Relaxed structures: BaAg

The outermost plane of Ag on both faces of a (010) film of BaAg was replaced by Cu, Cd or Au. The film has 16 atoms in its cell. They relaxed, at the in-plane lattice that an earlier step gave it.

A (010) film of BaAg, about 10 Å thick, relaxed in PBEsol (GPAW):
16
Lattice="6.5277 0 0 0 8.5709 0 0 0 20.3047" pbc="T T F"
Ba 4.063 2.68 6.44
Ba 5.729 6.966 6.44
Ag 0.801 3.926 6.685
Ag 2.463 8.211 6.685
Ag 4.056 0.29 8.885
Ag 5.736 4.576 8.885
Ba 0.818 1.522 8.972
Ba 2.446 5.807 8.972
Ba 4.081 2.763 11.333
Ba 5.71 7.049 11.333
Ag 0.792 3.995 11.42
Ag 2.472 8.281 11.42
Ag 4.065 0.36 13.62
Ag 5.726 4.645 13.62
Ba 0.799 1.605 13.864
Ba 2.465 5.891 13.864

A (010) film of BaAg, about 10 Å thick, with Cu for the outermost Ag, relaxed in PBEsol (GPAW):
16
Lattice="6.5277 0 0 0 8.5709 0 0 0 20.404" pbc="T T F"
Ba 3.988 2.678 6.543
Ba 5.803 6.964 6.543
Cu 0.72 3.931 6.943
Cu 2.544 8.216 6.943
Ag 4.048 0.278 8.94
Ag 5.744 4.563 8.94
Ba 0.815 1.515 9.002
Ba 2.449 5.801 9.002
Ba 4.079 2.77 11.402
Ba 5.712 7.056 11.402
Ag 0.784 4.007 11.464
Ag 2.48 8.293 11.464
Cu 3.984 0.355 13.461
Cu 5.807 4.64 13.461
Ba 0.725 1.607 13.861
Ba 2.539 5.892 13.861

A (010) film of BaAg, about 10 Å thick, with Cd for the outermost Ag, relaxed in PBEsol (GPAW):
16
Lattice="6.5277 0 0 0 8.5709 0 0 0 20.404" pbc="T T F"
Ba 4.181 2.647 6.467
Ba 5.61 6.933 6.467
Cd 0.92 3.948 6.579
Cd 2.344 8.233 6.579
Ag 3.998 0.263 8.908
Ag 5.794 4.548 8.908
Ba 0.813 1.506 9.068
Ba 2.451 5.791 9.068
Ba 4.077 2.78 11.336
Ba 5.715 7.065 11.336
Ag 0.734 4.022 11.496
Ag 2.53 8.308 11.496
Cd 4.184 0.338 13.825
Cd 5.608 4.623 13.825
Ba 0.917 1.638 13.937
Ba 2.347 5.924 13.937

A (010) film of BaAg, about 10 Å thick, with Au for the outermost Ag, relaxed in PBEsol (GPAW):
16
Lattice="6.5277 0 0 0 8.5709 0 0 0 20.404" pbc="T T F"
Ba 3.991 2.672 6.49
Ba 5.8 6.957 6.49
Au 0.78 3.918 6.811
Au 2.484 8.203 6.811
Ag 4.094 0.299 8.995
Ba 0.825 1.521 8.966
Ag 5.698 4.584 8.995
Ba 2.439 5.807 8.966
Ba 4.089 2.764 11.438
Ag 0.83 3.987 11.409
Ba 5.703 7.049 11.438
Ag 2.434 8.272 11.409
Au 4.044 0.367 13.593
Au 5.748 4.653 13.593
Ba 0.727 1.614 13.914
Ba 2.536 5.899 13.914
